PbTiBr6 (P312)

This crystal was built from PbSnBr6 (P312; itself made from BiI3 by substitution) by replacing Sn by Ti.

r2SCAN+D3(BJ): meta-GGA DFT (VASP), gave the structure
HSE06: hybrid DFT (VASP), at the r2SCAN+D3(BJ) geometry
rev-vdW-DF2: plane-wave DFT (VASP), relaxed for itself

Computing times, on virtual CPUs of a shared Intel Xeon server
Method | k-points | One run
r2SCAN+D3(BJ) (VASP) | 4×4×4 | not given
r2SCAN+D3(BJ) (GPAW) | 4×4×4 | 4 min on 2 CPUs
rev-vdW-DF2 (VASP) | 4×4×4 | not given
MS2 (GPAW) | 4×4×4 | 4.1 min on 2 CPUs
HSE06 (VASP) | 2×2×2 | not given
One run is the wall time to compute the 8-atom cell from scratch, at fixed geometry with those k-points, plus any analysis of its bands, orbitals and charges, which differs between methods.

Spin-orbit coupling is left out of the properties listed below, though the crystal holds Pb. The formation energy's elemental references include the Br2 molecule.

Property | Method and value
Band gap (eV) | r2SCAN+D3(BJ) gives 1.65, HSE06 gives 2.35, rev-vdW-DF2 gives 1.39
Formation energy (eV/atom) | r2SCAN+D3(BJ) gives −1.419, rev-vdW-DF2 gives −1.320
Volume per atom (Å³) | r2SCAN+D3(BJ) gives 33.18, rev-vdW-DF2 gives 32.76
Bulk modulus (GPa) | rev-vdW-DF2 gives 11
Harmonic-mean hole mass (m_e) | r2SCAN+D3(BJ) gives 1.46
Shear modulus (GPa) | rev-vdW-DF2 gives 4

In r2SCAN+D3(BJ) the gap is nearly direct; the valence edge is mainly Br p; the conduction edge is mainly Ti d. LDA in the program GPAW disagrees on the volume per atom, giving 30.06 Å³.

At 0 K, r2SCAN+D3(BJ) finds a vibration that is very soft or unstable.

data_PbTiBr6
_symmetry_space_group_name_H-M 'P312'
_symmetry_Int_Tables_number 149
_cell_length_a 7.034
_cell_length_b 7.034
_cell_length_c 6.196
_cell_angle_alpha 90
_cell_angle_beta 90
_cell_angle_gamma 120
loop_
_atom_site_label
_atom_site_fract_x
_atom_site_fract_y
_atom_site_fract_z
Br1 0.296 0.2835 0.2401
Ti1 0 0 0
Pb1 0.3333 0.6667 0

Ti has 6 Br at 2.52 Å; Pb has 6 Br at 2.97 Å.